Computed properties of Hf3TaS6Te2 (C2/m)

This crystal was modelled from Hf3ZrS6Se2 (C2/m; itself made from HfS2 by substitution) by replacing Zr by Ta, then replacing Se by Te.

Method
The geometry is from r2SCAN+D3(BJ) (our DFT code, 500 eV cutoff) under symmetry constraints. Single-point runs followed with M11-L (VASP). Values from the hybrid HSE06+D3(BJ) (our DFT code) and rVV10 (our DFT code) follow a separate relaxation.

Computing times, on virtual CPUs of a shared Intel Xeon server
Method | k-points | One run
r2SCAN+D3(BJ) (our DFT code) | 5×5×5 | 2.8 min on 1 CPU
rVV10 (our DFT code) | 5×5×5 | 2.1 min on 1 CPU
r2SCAN+rVV10 (VASP) | 5×5×5 | not given
M11-L (VASP) | 5×5×5 | not given
HSE06+D3(BJ) (our DFT code) | 5×5×5 | 1.9 min on 8 CPUs
One run is the wall time to compute the 12-atom cell from scratch, at fixed geometry with those k-points, plus any analysis of its bands, orbitals and charges, which differs between methods.

The formation energy's elemental references include the S8 molecule. HSE06+D3(BJ) (our DFT code): In tests on layered crystals, this functional made a layer's own lattice about 1% too small, and put the layers about 3% too close. HSE06+D3(BJ) tends to make a metal's bands too wide and its moments too large, so a GGA is often nearer to measurement. M11-L is a meta-GGA of the Minnesota family, with one local exchange at short range and another at long range. The density of states is a broadened average over interpolated bands, and can be 20% or more from the value at the Fermi level itself. The k-mesh alone can make changes of about 3% in the density of states, so its trend here is hardly resolved.

Structure
Monoclinic, C2/m (No. 12), with a = 12.561 Å, b = 7.245 Å, c = 6.299 Å, β = 90.2°
S 8j (0.1121, 0.257, 0.165), 4i (0.1160, 0, 0.671)
Te 4i (0.3497, 0, 0.328)
Ta 2b (0, 1/2, 0)
Hf 2a (0, 0, 0), 4h (0, 0.242, 1/2)

Properties
Method | Formation energy (eV/atom) | Volume per atom (Å³) | Density of states within 0.4 eV of E_F (states/eV per atom)
r2SCAN+D3(BJ) | −1.462 | 23.89 | 0.35
HSE06+D3(BJ) | −1.444 | 22.24 | 0.29
rVV10 | −1.286 | 24.38 | 0.37
M11-L | n/a | n/a | 0.40

It has no band gap in r2SCAN+D3(BJ), and the states at the Fermi level are mainly Ta d and Hf d. It has none in HSE06+D3(BJ) either.

Stability
At 0 K, r2SCAN+D3(BJ) finds no imaginary vibration at the zone centre.